Relaxed structures: AuAgTe4

In AuAgTe4, one Ag atom in 4 was replaced by Mn, Sb or Pb. All runs used one cell of 24 atoms, in which the atoms and the lattice relaxed.

AuAgTe4 (P2/c), relaxed in PBEsol:
{"group": "P2/c", "cell": {"a": 8.828, "b": 4.369, "c": 10.116, "beta": 124.24}, "sites": [["Ag", "2f", 0.5, 0.4889, 0.25], ["Au", "2a", 0, 0, 0], ["Te", "4g", 0.1891, 0.4235, 0.4511], ["Te", "4g", 0.3034, 0.0212, 0.2974]]}

AuAgTe4 (P2/c), relaxed in r2SCAN+rVV10:
{"group": "P2/c", "cell": {"a": 8.928, "b": 4.512, "c": 10.199, "beta": 124.05}, "sites": [["Ag", "2f", 0.5, 0.4779, 0.25], ["Au", "2a", 0, 0, 0], ["Te", "4g", 0.193, 0.4005, 0.4548], ["Te", "4g", 0.2963, 0.0307, 0.2954]]}

Mn substituting for Ag in AuAgTe4 (P2/c), 1 in 4, spin-polarized, relaxed in PBEsol:
{"group": "C2", "cell": {"a": 17.644, "b": 8.278, "c": 8.842, "beta": 109.38}, "sites": [["Ag", "2a", 0, 0.6253, 0], ["Ag", "4c", 0.2475, 0.6245, 0.5007], ["Au", "4c", 0.123, 0.3736, 0.7557], ["Au", "4c", 0.123, 0.8764, 0.7557], ["Mn", "2a", 0, 0.1252, 0], ["Te", "4c", 0.0349, 0.8955, 0.2185], ["Te", "4c", 0.0349, 0.3551, 0.2185], ["Te", "4c", 0.0911, 0.6247, 0.5412], ["Te", "4c", 0.094, 0.1247, 0.5298], ["Te", "4c", 0.1465, 0.1253, 0.9775], ["Te", "4c", 0.1543, 0.6255, 0.9802], ["Te", "4c", 0.2193, 0.8728, 0.2689], ["Te", "4c", 0.2193, 0.3767, 0.2693]]}

Mn substituting for Ag in AuAgTe4 (P2/c), 1 in 4, spin-polarized, relaxed in r2SCAN+rVV10 (doubtful: this method may have relaxed the cell to another structure than the given one):
{"group": "C2", "cell": {"a": 18.122, "b": 8.261, "c": 9.099, "beta": 108.99}, "sites": [["Ag", "2a", 0, 0.6253, 0], ["Ag", "4c", 0.2482, 0.6242, 0.4985], ["Au", "4c", 0.1233, 0.8754, 0.7508], ["Au", "4c", 0.1236, 0.3753, 0.7511], ["Mn", "2a", 0, 0.1251, 0], ["Te", "4c", 0.0448, 0.3656, 0.2245], ["Te", "4c", 0.045, 0.8847, 0.2248], ["Te", "4c", 0.0975, 0.1251, 0.5402], ["Te", "4c", 0.0975, 0.6251, 0.5476], ["Te", "4c", 0.1462, 0.1254, 0.9564], ["Te", "4c", 0.1509, 0.6255, 0.9618], ["Te", "4c", 0.2071, 0.8741, 0.2683], ["Te", "4c", 0.2072, 0.3744, 0.2696]]}

Sb substituting for Ag in AuAgTe4 (P2/c), 1 in 4, relaxed in PBEsol:
{"group": "C2", "cell": {"a": 17.82, "b": 8.344, "c": 8.92, "beta": 109.16}, "sites": [["Ag", "2a", 0, 0.6237, 0], ["Ag", "4c", 0.2491, 0.1272, 0.4974], ["Au", "4c", 0.1245, 0.8779, 0.7537], ["Au", "4c", 0.1252, 0.3729, 0.7531], ["Sb", "2a", 0, 0.1217, 0], ["Te", "4c", 0.0314, 0.8618, 0.2457], ["Te", "4c", 0.0322, 0.3801, 0.2457], ["Te", "4c", 0.0962, 0.1367, 0.5201], ["Te", "4c", 0.1007, 0.6317, 0.5379], ["Te", "4c", 0.1528, 0.6122, 0.9849], ["Te", "4c", 0.163, 0.1185, 0.9769], ["Te", "4c", 0.2211, 0.8759, 0.2672], ["Te", "4c", 0.223, 0.3824, 0.2639]]}

Sb substituting for Ag in AuAgTe4 (P2/c), 1 in 4, relaxed in r2SCAN+rVV10 (doubtful: this method may have relaxed the cell to another structure than the given one):
{"group": "C2", "cell": {"a": 18.242, "b": 8.711, "c": 8.969, "beta": 109.6}, "sites": [["Ag", "2a", 0, 0.6299, 0], ["Ag", "4c", 0.2498, 0.6247, 0.5023], ["Au", "4c", 0.1223, 0.3768, 0.7452], ["Au", "4c", 0.1251, 0.88, 0.7557], ["Sb", "2a", 0, 0.1116, 0], ["Te", "4c", 0.0239, 0.8605, 0.2473], ["Te", "4c", 0.0269, 0.3648, 0.2522], ["Te", "4c", 0.1021, 0.1605, 0.5129], ["Te", "4c", 0.1037, 0.6586, 0.5269], ["Te", "4c", 0.1477, 0.5822, 0.9899], ["Te", "4c", 0.1631, 0.0939, 0.9924], ["Te", "4c", 0.2278, 0.887, 0.2527], ["Te", "4c", 0.2283, 0.3903, 0.2559]]}

Pb substituting for Ag in AuAgTe4 (P2/c), 1 in 4, relaxed in PBEsol:
{"group": "C2", "cell": {"a": 18.064, "b": 8.658, "c": 8.876, "beta": 109.95}, "sites": [["Ag", "2a", 0, 0.6271, 0], ["Ag", "4c", 0.2481, 0.1236, 0.498], ["Au", "4c", 0.1228, 0.3757, 0.7483], ["Au", "4c", 0.1261, 0.8775, 0.7534], ["Pb", "2a", 0, 0.1225, 0], ["Te", "4c", 0.0247, 0.8529, 0.2507], ["Te", "4c", 0.0281, 0.3764, 0.2515], ["Te", "4c", 0.1003, 0.1577, 0.5164], ["Te", "4c", 0.1044, 0.655, 0.5248], ["Te", "4c", 0.1477, 0.5894, 0.9875], ["Te", "4c", 0.1668, 0.0968, 0.9874], ["Te", "4c", 0.2258, 0.3851, 0.2593], ["Te", "4c", 0.227, 0.8852, 0.2561]]}

Pb substituting for Ag in AuAgTe4 (P2/c), 1 in 4, relaxed in r2SCAN+rVV10:
{"group": "C2", "cell": {"a": 18.447, "b": 8.924, "c": 8.985, "beta": 110.62}, "sites": [["Ag", "2a", 0, 0.6317, 0], ["Ag", "4c", 0.2483, 0.1192, 0.499], ["Au", "4c", 0.1216, 0.3763, 0.7464], ["Au", "4c", 0.1281, 0.8769, 0.7536], ["Pb", "2a", 0, 0.1202, 0], ["Te", "4c", 0.0198, 0.8508, 0.2517], ["Te", "4c", 0.0262, 0.3673, 0.2562], ["Te", "4c", 0.1028, 0.1695, 0.5145], ["Te", "4c", 0.1062, 0.671, 0.5178], ["Te", "4c", 0.1442, 0.5751, 0.9889], ["Te", "4c", 0.166, 0.0857, 0.9892], ["Te", "4c", 0.2258, 0.389, 0.2534], ["Te", "4c", 0.2306, 0.8932, 0.2498]]}
